Crystal record: SrAu2CuSn (I-4m2)

This crystal was built from SrAu2ZnSn (I-4m2) by replacing Zn by Cu.

Our DFT code relaxed the cell in r2SCAN, with our DFT code's soft PAW datasets, plane waves to 500 eV, Gaussian smearing of 0.1 eV. A copy was also relaxed with the hybrid HSE06 (our DFT code).

Computing times, on virtual CPUs of a shared AMD EPYC server
Method | k-points | One run
r2SCAN (our DFT code) | 8×8×8 | 62 s on 1 CPU
r2SCAN+SOC (our DFT code) | 8×8×8 | 69 s on 2 CPUs
HSE06 (our DFT code) | 7×7×7 | 46 s on 6 CPUs
One run is the wall time to compute the 5-atom cell from scratch, at fixed geometry with those k-points, plus any analysis of its bands, orbitals and charges, which differs between methods.

The plasma energy is the unscreened one, from the bands' slopes on the Fermi surface, which was sampled on a fine grid of its own, and not on the k-mesh. It is not the plasmon's energy, which is shifted by transitions between bands. Among metals that have been measured, Drude fits to optical data mostly come within 10% of such values for simple and noble metals. They are up to about 40% lower for transition metals and their compounds, and lower still for strongly correlated ones. The mean over directions is a root mean square. Spin-orbit coupling can matter with Au: in tests on metals with 5d elements, it lowered the plasma energy by 5% typically and 17% at most. The product ρλ of resistivity and mean free path follows from the Fermi surface alone, which was sampled on a fine grid of its own, and not on the k-mesh. It assumes one mean free path λ for all electrons, and gives neither ρ nor λ by itself. The smaller it is, the less resistivity a thin film's or wire's surfaces add. As a guide to real films it is rough: among metals that have been measured, fits to resistivity against thickness match it for some, and are larger for most, at times tenfold. The mean over directions is a harmonic one, and can be far from the value in any one direction: here the values in the basal plane and along c differ by a factor of up to 1.8. Spin-orbit coupling can matter with Au: in tests on W and Pt, it raised ρλ by 10 to 25%. HSE06 tends to make a metal's bands too wide and its moments too large, so a GGA is often nearer to measurement.

data_SrAu2CuSn
_symmetry_space_group_name_H-M 'I-4m2'
_symmetry_Int_Tables_number 119
_cell_length_a 4.31
_cell_length_b 4.31
_cell_length_c 12.107
_cell_angle_alpha 90
_cell_angle_beta 90
_cell_angle_gamma 90
loop_
_atom_site_label
_atom_site_fract_x
_atom_site_fract_y
_atom_site_fract_z
Cu1 0.5 0 0.25
Sr1 0 0 0
Sn1 0 0.5 0.25
Au1 0 0 0.3868

Property | Method and value
Formation energy (eV/atom) | r2SCAN gives −0.463, HSE06 gives −0.440
Volume per atom (Å³) | r2SCAN gives 22.49, HSE06 gives 22.78
Drude plasma energy (mean over directions), in eV | r2SCAN gives 5.14
Resistivity times mean free path, ρλ (mean over directions), in 10⁻¹⁶ Ω m² | r2SCAN gives 15.2

It has no band gap in r2SCAN. It has none in HSE06 either. VdW-DF2 in the program VASP disagrees on the volume per atom, giving 25.59 Å³.

At 0 K, PBEsol in the program VASP finds no imaginary vibration at the zone centre.